Crystal record: KCuFCl2 (I4/mcm)

The starting structure is a calculated one, made by putting other elements into a structure from the Materials Project or the Crystallography Open Database and relaxing it with the learned potential PET-OMat.

Structure relaxed by r2SCAN in our DFT code. Also run on that structure: the hybrid HSE06 (our DFT code). Relaxed separately: PBEsol (our DFT code) and the machine-learned potential SevenNet-l3i5.

Computing times, on virtual CPUs of a shared Intel Xeon server
Method | k-points | One run
r2SCAN (our DFT code) | 7×7×7 | 2 min on 1 CPU
r2SCAN (VASP) | 7×7×7 | not given
PBEsol (our DFT code) | 7×7×7 | 74 s on 1 CPU
r2SCAN (our DFT code, second run) | 7×7×7 | 94 s on 1 CPU
HSE06 (our DFT code) | 7×7×7 | 2.3 min on 8 CPUs
SevenNet-l3i5 | n/a | under 1 s on 1 CPU
PBEsol+DMFT (w2dynamics) | 6×6×6 | not given
One run is the wall time to compute the 10-atom cell from scratch, at fixed geometry with those k-points, plus any analysis of its bands, orbitals and charges, which differs between methods. DMFT's k-points and times are for primitive cells, which can have fewer atoms, and one run covers its bands and all the iterations of its loop.

HSE06 tends to make a metal's bands too wide and its moments too large, so a GGA is often nearer to measurement. The density of states is a broadened average over interpolated bands, and can be 20% or more from the value at the Fermi level itself.

data_KCuFCl2
_symmetry_space_group_name_H-M 'I4/mcm'
_symmetry_Int_Tables_number 140
_cell_length_a 7.147
_cell_length_b 7.147
_cell_length_c 7.761
_cell_angle_alpha 90
_cell_angle_beta 90
_cell_angle_gamma 90
loop_
_atom_site_label
_atom_site_fract_x
_atom_site_fract_y
_atom_site_fract_z
F1 0 0.5 0.25
Cl1 0.2227 0.2773 0
K1 0 0 0.25
Cu1 0 0.5 0

Method | Formation energy (eV/atom) | Volume per atom (Å³) | Density of states at E_F (states/eV per atom) | Highest phonon at Γ (cm⁻¹)
r2SCAN | −1.654 | 19.82 | 0.22 | n/a
HSE06 | n/a | n/a | 0.15 | n/a
PBEsol | −1.448 | 19.00 | 0.23 | 442
SevenNet-l3i5 | −1.445 | 21.00 | n/a | 368

It has no band gap in r2SCAN, and the states at the Fermi level are mainly Cu d and Cl p. It has none in HSE06 either. Dynamical mean-field theory (PBEsol+DMFT in w2dynamics; U = 9.4 eV and J = 0.98 eV on Cu d; a static U of 4 eV on Cl p and 12 eV on F p) describes the paramagnet at 600 K. Such results depend on U and J, and a gap is typically 0.6 eV off. The paramagnet is an insulator, whose states are 65% Cu d just below the gap and 88% just above. It has a gap of about 2.8 eV and unscreened d moments of up to 0.9 μB.

At 0 K, PBEsol finds it unstable, with imaginary vibration at the zone centre (down to 29i cm⁻¹).